Relaxed structures: GaAl7P8

Biaxial strain was applied to GaAl7P8 in the (11-20) plane. Positive strain is tensile. Indices refer to the conventional cell of the ordered crystal (R3m). On the cubic axes of the simpler crystal in which Al and Ga aren't told apart, (11-20) is of the type {110}. The atoms and the rest of the lattice relaxed, so that the only stress is the imposed one.

GaAl7P8 (R3m), -1% biaxial strain in the (11-20) plane, relaxed in PBEsol (VASP):
{"group": "Cm", "cell": {"a": 6.63, "b": 3.892, "c": 25.091, "beta": 95.05}, "sites": [["Al", "2a", 0.1241, 0, 0.3749], ["Al", "2a", 0.1242, 0.5, 0.8753], ["Al", "2a", 0.2491, 0, 0.7502], ["Al", "2a", 0.3741, 0.5, 0.625], ["Al", "2a", 0.3742, 0, 0.1256], ["Al", "2a", 0.4991, 0, 0.4999], ["Al", "2a", 0.4992, 0.5, 0.0004], ["Ga", "2a", 0.2493, 0.5, 0.2502], ["P", "2a", 0.0945, 0, 0.2808], ["P", "2a", 0.0946, 0.5, 0.7811], ["P", "2a", 0.2196, 0, 0.656], ["P", "2a", 0.2196, 0.5, 0.1564], ["P", "2a", 0.3445, 0.5, 0.5308], ["P", "2a", 0.3447, 0, 0.0314], ["P", "2a", 0.4695, 0, 0.4057], ["P", "2a", 0.4696, 0.5, 0.9063]]}

GaAl7P8 (R3m), +1% biaxial strain in the (11-20) plane, relaxed in PBEsol (VASP):
{"group": "Cm", "cell": {"a": 6.764, "b": 3.842, "c": 25.598, "beta": 95.05}, "sites": [["Al", "2a", 0.0007, 0.5, 0.4996], ["Al", "2a", 0.0008, 0, 0.0001], ["Al", "2a", 0.1256, 0, 0.3745], ["Al", "2a", 0.1258, 0.5, 0.875], ["Al", "2a", 0.2508, 0, 0.7498], ["Al", "2a", 0.3757, 0.5, 0.6247], ["Al", "2a", 0.3759, 0, 0.1253], ["Ga", "2a", 0.2506, 0.5, 0.2498], ["P", "2a", 0.0929, 0, 0.2811], ["P", "2a", 0.093, 0.5, 0.7814], ["P", "2a", 0.218, 0, 0.6563], ["P", "2a", 0.2182, 0.5, 0.1567], ["P", "2a", 0.3429, 0.5, 0.5312], ["P", "2a", 0.3431, 0, 0.0317], ["P", "2a", 0.4679, 0, 0.406], ["P", "2a", 0.4681, 0.5, 0.9066]]}

GaAl7P8 (R3m), +2% biaxial strain in the (11-20) plane, relaxed in PBEsol (VASP):
{"group": "Cm", "cell": {"a": 6.831, "b": 3.821, "c": 25.851, "beta": 95.05}, "sites": [["Al", "2a", 0.0013, 0.5, 0.4995], ["Al", "2a", 0.0014, 0, 0], ["Al", "2a", 0.1263, 0, 0.3744], ["Al", "2a", 0.1264, 0.5, 0.8749], ["Al", "2a", 0.2514, 0, 0.7497], ["Al", "2a", 0.3763, 0.5, 0.6246], ["Al", "2a", 0.3766, 0, 0.1252], ["Ga", "2a", 0.2512, 0.5, 0.2497], ["P", "2a", 0.0924, 0.5, 0.7816], ["P", "2a", 0.0925, 0, 0.2812], ["P", "2a", 0.2173, 0, 0.6564], ["P", "2a", 0.2176, 0.5, 0.1568], ["P", "2a", 0.3423, 0.5, 0.5313], ["P", "2a", 0.3424, 0, 0.0319], ["P", "2a", 0.4673, 0, 0.4062], ["P", "2a", 0.4674, 0.5, 0.9067]]}

GaAl7P8 (R3m), +2% biaxial strain in the (11-20) plane, other dimensions held, relaxed in PBEsol (VASP):
{"group": "Cm", "cell": {"a": 6.831, "b": 3.866, "c": 25.851, "beta": 95.05}, "sites": [["Al", "2a", 0.0008, 0.5, 0.4996], ["Al", "2a", 0.0009, 0, 0.0001], ["Al", "2a", 0.1257, 0, 0.3745], ["Al", "2a", 0.1259, 0.5, 0.875], ["Al", "2a", 0.2508, 0, 0.7498], ["Al", "2a", 0.3758, 0.5, 0.6247], ["Al", "2a", 0.376, 0, 0.1253], ["Ga", "2a", 0.2507, 0.5, 0.2498], ["P", "2a", 0.0929, 0.5, 0.7815], ["P", "2a", 0.0929, 0, 0.2812], ["P", "2a", 0.2179, 0, 0.6563], ["P", "2a", 0.218, 0.5, 0.1567], ["P", "2a", 0.3429, 0.5, 0.5312], ["P", "2a", 0.343, 0, 0.0317], ["P", "2a", 0.4678, 0, 0.4061], ["P", "2a", 0.468, 0.5, 0.9066]]}
